Magnetic moments of Ba2HoCoSe5 (P-1)

The starting structure is that of Ba2DyGaSe5 (P-1), with Dy replaced by Ho, and Ga replaced by Co.

VASP relaxed the atoms and the lattice in PBE, with PBE PAW potentials (Co, Se, Ba_sv_GW, Ho_3), a 520 eV cutoff, Gaussian smearing of 0.05 eV and 4×3×3 k-points along the computed cell's own vectors. The spins are collinear and spin–orbit coupling is left out, so no moment has an orbital part. An atom's moment is the part within a sphere round it, so the atoms' moments needn't add up to the cell's. In a test, such moments on V to Ni lay typically 0.2 to 0.4 μB from measured ordered moments. In a test, a search of spin orders like the one below ended with antiparallel spins for three in four known antiferromagnets, and with parallel ones for seven in eight ferromagnets.

Computing times, on virtual CPUs of a shared server
Method | k-points | Work | Runs | Total CPU time
PBE (VASP) | 4×3×3 | 1 cell of 18 atoms, relaxed | 25 | 26 h
A total includes any relaxation, mostly from another method's geometry, and further runs for band edges, spin states, other properties or references, whose cells and meshes can differ.

The 4f electrons of Ho are frozen in the core, as in Ho³⁺, so no computed moment includes theirs. By Hund's rules the free ion has 10 μB, from spin and orbit together, and a crystal's field can lower that. The PBE formation energy is against the pure elements, each relaxed by the same method. It includes the fitted corrections of Wang et al. (2021) that the Materials Project uses: −0.472 eV for each Se. In a test on known compounds, such values lay typically 0.05 eV per atom from measured enthalpies, and over 0.18 in one case of ten. It doesn't show whether the crystal is stable against other compounds.

The crystal is triclinic (P-1). Its 18-atom cell in JSON:
{"lattice_angstrom": [[7.3411, 0.0161, -0.1844], [-2.5856, 8.2987, 0.0067], [-2.3717, -3.0532, 8.5722]], "species": ["Co", "Co", "Se", "Se", "Se", "Se", "Se", "Se", "Se", "Se", "Se", "Se", "Ba", "Ba", "Ba", "Ba", "Ho", "Ho"], "fractional": [[0.8236, 0.8807, 0.7117], [0.1764, 0.1193, 0.2883], [0.9813, 0.682, 0.6828], [0.0187, 0.318, 0.3172], [0.9693, 0.1481, 0.6862], [0.0307, 0.8519, 0.3138], [0.7073, 0.9071, 0.9248], [0.2927, 0.0929, 0.0752], [0.7024, 0.4102, 0.9375], [0.2976, 0.5898, 0.0625], [0.5059, 0.7446, 0.5087], [0.4941, 0.2554, 0.4913], [0.6449, 0.9814, 0.3019], [0.3551, 0.0186, 0.6981], [0.3328, 0.5059, 0.7064], [0.6672, 0.4941, 0.2936], [0.9993, 0.7356, 0.9972], [0.0007, 0.2644, 0.0028]]}

Spin moments in μB, without the 4f electrons of Ho, in the same order of atoms:
PBE: 1.72 −1.72 0.09 −0.09 0.10 −0.10 0.04 −0.04 0.00 0.00 0.03 −0.03 0.00 0.00 0.01 −0.01 0.00 0.00

Property | Method and value
Net spin moment of the 18-atom cell, without the 4f electrons of Ho | PBE gives 0.00 μB
Formation energy | PBE gives −1.721 eV/atom
Volume | PBE gives 28.76 Å³ per atom

In PBE the state given has antiparallel spins that cancel, and no gap or one of under 0.1 eV. Its spins started with sizes of 0.6 μB on Co. The crystal was first relaxed from a start with parallel spins, and one other pattern of signs was then tried at that geometry. That lay 22 meV per atom of Co below the first state, so it was relaxed in its turn and is the one given. The first had parallel spins, with a net moment of 4.32 μB for this cell. An order that wasn't tried may lie lower. The relaxation kept the symmetry of the atoms and their starting spins. Any distortions of under 0.02 Å were then averaged out.